Tetragonal La5YSe4 from first principles

This crystal was built from La5InSe4 (I4/m) by replacing In by Y.

How was it computed?
VASP relaxed the cell in r2SCAN, with PBE PAW potentials (Se, Y_sv, La), a 450 eV cutoff, Gaussian smearing of 0.1 eV. A copy was also relaxed with PBEsol (VASP) and the machine-learned potential PET-OMat-S.

Computing times, on virtual CPUs of a shared Intel Xeon server
Method | k-points | One run
r2SCAN (VASP) | 6×6×6 | 3.3 min on 16 CPUs
PBEsol (VASP) | 6×6×6 | 3.4 min on 4 CPUs
PET-OMat-S | n/a | under 1 s on 1 CPU
One run is the wall time to compute the 10-atom cell from scratch, at fixed geometry with those k-points, plus any analysis of its bands, orbitals and charges, which differs between methods.

A machine-learned potential finds that this structure, once disturbed, distorts and gains at least 86 meV per atom. The density of states is a broadened average over interpolated bands, and can be 20% or more from the value at the Fermi level itself.

Where are the atoms?
The crystal is tetragonal (I4/m). Its primitive cell in POSCAR format:
La5YSe4
1.0
-6.9471 -3.1023 0
6.9471 -3.1023 0
0 3.1023 6.9471
Se Y La
4 1 5
Direct
0.0993 0.6945 0.7938
0.9007 0.3055 0.2062
0.3055 0.0993 0.4048
0.6945 0.9007 0.5952
0.5 0.5 0
0 0 0
0.1914 0.3937 0.5851
0.8086 0.6063 0.4149
0.6063 0.1914 0.7977
0.3937 0.8086 0.2023

What does the calculation predict?
Property | Method and value
Formation energy (eV/atom) | r2SCAN gives −1.503, PBEsol gives −1.331, PET-OMat-S gives −1.318
Volume per atom (Å³) | r2SCAN gives 29.94, PBEsol gives 28.61, PET-OMat-S gives 29.95
Bulk modulus (GPa) | PET-OMat-S gives 51
Density of states at E_F (states/eV per atom) | r2SCAN gives 0.89, PBEsol gives 0.99

It has no band gap in r2SCAN, and the states at the Fermi level are mainly La d and Y d.

What is known of its stability?
At 0 K, PET-OMat-S finds a vibration that is very soft or unstable.